Computed properties of LiInSe2 (P-4m2)

LiInSe2 was built from CuInSe2 (I-42d) by relaxing it anew from a structure of space group P-4m2, then replacing Cu by Li.

Method
Structure relaxed by PBEsol in the program VASP. Also run on that structure: the hybrid B3PW91 (PySCF). Relaxed separately: the machine-learned potential SevenNet-l3i5 and r2SCAN (GPAW).

Computing times, on virtual CPUs of a shared Intel Xeon server
Method | k-points | One run
PBEsol (VASP) | 7×7×5 | not given
r2SCAN (GPAW) | 7×7×5 | 94 s on 2 CPUs
B3PW91 (PySCF) | 4×4×3 | not given
SevenNet-l3i5 | n/a | under 1 s on 1 CPU
One run is the wall time to compute the 4-atom cell from scratch, at fixed geometry with those k-points, plus any analysis of its bands, orbitals and charges, which differs between methods.

Structure
The crystal is tetragonal (P-4m2). Its primitive cell in extended XYZ format, in Å:
4
Lattice="4.1355 0 0 0 4.1355 0 0 0 5.998" pbc="T T T"
Li 0 0 0
Se 0 2.068 1.425
Se 2.068 0 4.573
In 2.068 2.068 2.999

Li has 4 Se at 2.51 Å; In has 4 Se at 2.60 Å.

Properties
Band gap (eV): PBEsol gives 1.18, B3PW91 gives 2.43, r2SCAN gives 1.69
Formation energy (eV/atom): PBEsol gives −0.834, SevenNet-l3i5 gives −0.881
Volume per atom (Å³): PBEsol gives 25.65, SevenNet-l3i5 gives 27.09, r2SCAN gives 26.15
Bulk modulus (GPa): PBEsol gives 36, SevenNet-l3i5 gives 31
Harmonic-mean electron mass (m_e): PBEsol gives 0.152
Harmonic-mean hole mass (m_e): PBEsol gives 0.39
Shear modulus (GPa): PBEsol gives 14, SevenNet-l3i5 gives 14
Debye temperature from elasticity (K): PBEsol gives 197, SevenNet-l3i5 gives 202
Highest TO phonon at Γ (cm⁻¹): PBEsol gives 357, SevenNet-l3i5 gives 323, r2SCAN gives 341

In PBEsol the gap is direct; the valence edge is mainly Se p; the conduction edge is mainly In s, Se p and Se s.

Experiment
A sample of this composition has been made, with a cell that fits Pna21 (Atuchin et al., 2022).

Stability
At 0 K, PBEsol finds no imaginary vibration at the zone centre.